Relaxed structures: Ba2SnTiO6

In Ba2SnTiO6, one O atom in 24 (next to 2 Sn) was replaced by N or Cl. All runs used one cell of 40 atoms, in which the atoms and the lattice relaxed.

N substituting for O (next to 2 Sn) in Ba2SnTiO6 (P4mm), 1 in 24, spin-polarized, relaxed in PBE (VASP):
{"group": "I4mm", "cell": {"a": 11.585, "c": 8.443}, "sites": [["Ba", "8d", 0, 0.2503, 0.7871], ["Ba", "8d", 0, 0.2516, 0.2865], ["N", "2a", 0, 0, 0.2931], ["O", "2a", 0, 0, 0.7932], ["O", "4b", 0, 0.5, 0.2926], ["O", "8c", 0.1291, 0.1291, 0.0428], ["O", "8c", 0.1292, 0.1292, 0.5491], ["O", "8c", 0.2489, 0.2489, 0.3073], ["O", "16e", 0.1282, 0.3717, 0.5452], ["Sn", "2a", 0, 0, 0.0409], ["Sn", "2a", 0, 0, 0.5434], ["Sn", "4b", 0, 0.5, 0.0415], ["Ti", "8c", 0.2498, 0.2498, 0.5216]]}

Cl substituting for O (next to 2 Sn) in Ba2SnTiO6 (P4mm), 1 in 24, relaxed in PBE (VASP):
{"group": "I4mm", "cell": {"a": 11.572, "c": 8.951}, "sites": [["Ba", "8d", 0, 0.2548, 0.7819], ["Ba", "8d", 0, 0.2619, 0.2722], ["Cl", "2a", 0, 0, 0.3003], ["O", "2a", 0, 0, 0.7976], ["O", "4b", 0, 0.5, 0.2915], ["O", "8c", 0.1311, 0.1311, 0.5661], ["O", "8c", 0.1313, 0.1313, 0.0415], ["O", "8c", 0.2438, 0.2438, 0.3166], ["O", "16e", 0.1272, 0.3724, 0.5447], ["Sn", "2a", 0, 0, 0.0197], ["Sn", "2a", 0, 0, 0.574], ["Sn", "4b", 0, 0.5, 0.0333], ["Ti", "8c", 0.2483, 0.2483, 0.5166]]}
